Relaxed structures: GdIr2Ga2

A uniaxial stress strained GdIr2Ga2 along [001]. Positive strain is tensile. Indices refer to the conventional cell of the ordered crystal (I4/mmm). The atoms and the rest of the lattice relaxed, so that the only stress is the imposed one.

GdIr2Ga2 (I4/mmm), spin-polarized, relaxed in MS-B86bl (VASP):
{"group": "I4/mmm", "cell": {"a": 4.214, "c": 9.997}, "sites": [["Ga", "4e", 0, 0, 0.3743], ["Gd", "2a", 0, 0, 0], ["Ir", "4d", 0, 0.5, 0.25]]}

GdIr2Ga2 (I4/mmm), -2% uniaxial strain along [001], spin-polarized, relaxed in PBEsol (our DFT code):
{"group": "I4/mmm", "cell": {"a": 4.226, "c": 9.774}, "sites": [["Ga", "4e", 0, 0, 0.376], ["Gd", "2a", 0, 0, 0], ["Ir", "4d", 0, 0.5, 0.25]]}

GdIr2Ga2 (I4/mmm), -2% uniaxial strain along [001], spin-polarized, relaxed in r2SCAN (our DFT code):
{"group": "I4/mmm", "cell": {"a": 4.268, "c": 9.749}, "sites": [["Ga", "4e", 0, 0, 0.3741], ["Gd", "2a", 0, 0, 0], ["Ir", "4d", 0, 0.5, 0.25]]}

GdIr2Ga2 (I4/mmm), -2% uniaxial strain along [001], spin-polarized, relaxed in MS-B86bl (VASP):
{"group": "I4/mmm", "cell": {"a": 4.24, "c": 9.797}, "sites": [["Ga", "4e", 0, 0, 0.3743], ["Gd", "2a", 0, 0, 0], ["Ir", "4d", 0, 0.5, 0.25]]}

GdIr2Ga2 (I4/mmm), -2% uniaxial strain along [001], spin-polarized, relaxed in HSE06 (our DFT code):
{"group": "I4/mmm", "cell": {"a": 4.276, "c": 9.737}, "sites": [["Ga", "4e", 0, 0, 0.3725], ["Gd", "2a", 0, 0, 0], ["Ir", "4d", 0, 0.5, 0.25]]}

GdIr2Ga2 (I4/mmm), -1% uniaxial strain along [001], spin-polarized, relaxed in PBEsol (our DFT code):
{"group": "I4/mmm", "cell": {"a": 4.211, "c": 9.873}, "sites": [["Ga", "4e", 0, 0, 0.3764], ["Gd", "2a", 0, 0, 0], ["Ir", "4d", 0, 0.5, 0.25]]}

GdIr2Ga2 (I4/mmm), -1% uniaxial strain along [001], spin-polarized, relaxed in r2SCAN (our DFT code):
{"group": "I4/mmm", "cell": {"a": 4.254, "c": 9.849}, "sites": [["Ga", "4e", 0, 0, 0.3744], ["Gd", "2a", 0, 0, 0], ["Ir", "4d", 0, 0.5, 0.25]]}

GdIr2Ga2 (I4/mmm), -1% uniaxial strain along [001], spin-polarized, relaxed in MS-B86bl (VASP):
{"group": "I4/mmm", "cell": {"a": 4.227, "c": 9.897}, "sites": [["Ga", "4e", 0, 0, 0.3742], ["Gd", "2a", 0, 0, 0], ["Ir", "4d", 0, 0.5, 0.25]]}

GdIr2Ga2 (I4/mmm), -1% uniaxial strain along [001], spin-polarized, relaxed in HSE06 (our DFT code):
{"group": "I4/mmm", "cell": {"a": 4.263, "c": 9.837}, "sites": [["Ga", "4e", 0, 0, 0.3728], ["Gd", "2a", 0, 0, 0], ["Ir", "4d", 0, 0.5, 0.25]]}

GdIr2Ga2 (I4/mmm), +1% uniaxial strain along [001], spin-polarized, relaxed in PBEsol (our DFT code):
{"group": "I4/mmm", "cell": {"a": 4.18, "c": 10.073}, "sites": [["Ga", "4e", 0, 0, 0.3773], ["Gd", "2a", 0, 0, 0], ["Ir", "4d", 0, 0.5, 0.25]]}

GdIr2Ga2 (I4/mmm), +1% uniaxial strain along [001], spin-polarized, relaxed in r2SCAN (our DFT code):
{"group": "I4/mmm", "cell": {"a": 4.226, "c": 10.048}, "sites": [["Ga", "4e", 0, 0, 0.375], ["Gd", "2a", 0, 0, 0], ["Ir", "4d", 0, 0.5, 0.25]]}

GdIr2Ga2 (I4/mmm), +1% uniaxial strain along [001], spin-polarized, relaxed in MS-B86bl (VASP):
{"group": "I4/mmm", "cell": {"a": 4.195, "c": 10.097}, "sites": [["Ga", "4e", 0, 0, 0.3754], ["Gd", "2a", 0, 0, 0], ["Ir", "4d", 0, 0.5, 0.25]]}

GdIr2Ga2 (I4/mmm), +1% uniaxial strain along [001], spin-polarized, relaxed in HSE06 (our DFT code):
{"group": "I4/mmm", "cell": {"a": 4.237, "c": 10.035}, "sites": [["Ga", "4e", 0, 0, 0.3732], ["Gd", "2a", 0, 0, 0], ["Ir", "4d", 0, 0.5, 0.25]]}

GdIr2Ga2 (I4/mmm), +2% uniaxial strain along [001], spin-polarized, relaxed in PBEsol (our DFT code):
{"group": "I4/mmm", "cell": {"a": 4.165, "c": 10.173}, "sites": [["Ga", "4e", 0, 0, 0.3778], ["Gd", "2a", 0, 0, 0], ["Ir", "4d", 0, 0.5, 0.25]]}

GdIr2Ga2 (I4/mmm), +2% uniaxial strain along [001], spin-polarized, relaxed in r2SCAN (our DFT code):
{"group": "I4/mmm", "cell": {"a": 4.212, "c": 10.147}, "sites": [["Ga", "4e", 0, 0, 0.3754], ["Gd", "2a", 0, 0, 0], ["Ir", "4d", 0, 0.5, 0.25]]}

GdIr2Ga2 (I4/mmm), +2% uniaxial strain along [001], spin-polarized, relaxed in MS-B86bl (VASP):
{"group": "I4/mmm", "cell": {"a": 4.181, "c": 10.197}, "sites": [["Ga", "4e", 0, 0, 0.3758], ["Gd", "2a", 0, 0, 0], ["Ir", "4d", 0, 0.5, 0.25]]}

GdIr2Ga2 (I4/mmm), +2% uniaxial strain along [001], spin-polarized, relaxed in HSE06 (our DFT code):
{"group": "I4/mmm", "cell": {"a": 4.224, "c": 10.135}, "sites": [["Ga", "4e", 0, 0, 0.3734], ["Gd", "2a", 0, 0, 0], ["Ir", "4d", 0, 0.5, 0.25]]}

GdIr2Ga2 (I4/mmm), +2% uniaxial strain along [001], other dimensions held, spin-polarized, relaxed in PBEsol (our DFT code):
{"group": "I4/mmm", "cell": {"a": 4.196, "c": 10.173}, "sites": [["Ga", "4e", 0, 0, 0.3766], ["Gd", "2a", 0, 0, 0], ["Ir", "4d", 0, 0.5, 0.25]]}

GdIr2Ga2 (I4/mmm), +2% uniaxial strain along [001], other dimensions held, spin-polarized, relaxed in r2SCAN (our DFT code):
{"group": "I4/mmm", "cell": {"a": 4.24, "c": 10.147}, "sites": [["Ga", "4e", 0, 0, 0.3743], ["Gd", "2a", 0, 0, 0], ["Ir", "4d", 0, 0.5, 0.25]]}

GdIr2Ga2 (I4/mmm), +2% uniaxial strain along [001], other dimensions held, spin-polarized, relaxed in MS-B86bl (VASP):
{"group": "I4/mmm", "cell": {"a": 4.214, "c": 10.197}, "sites": [["Ga", "4e", 0, 0, 0.3745], ["Gd", "2a", 0, 0, 0], ["Ir", "4d", 0, 0.5, 0.25]]}

GdIr2Ga2 (I4/mmm), +2% uniaxial strain along [001], other dimensions held, spin-polarized, relaxed in HSE06 (our DFT code):
{"group": "I4/mmm", "cell": {"a": 4.25, "c": 10.135}, "sites": [["Ga", "4e", 0, 0, 0.3724], ["Gd", "2a", 0, 0, 0], ["Ir", "4d", 0, 0.5, 0.25]]}
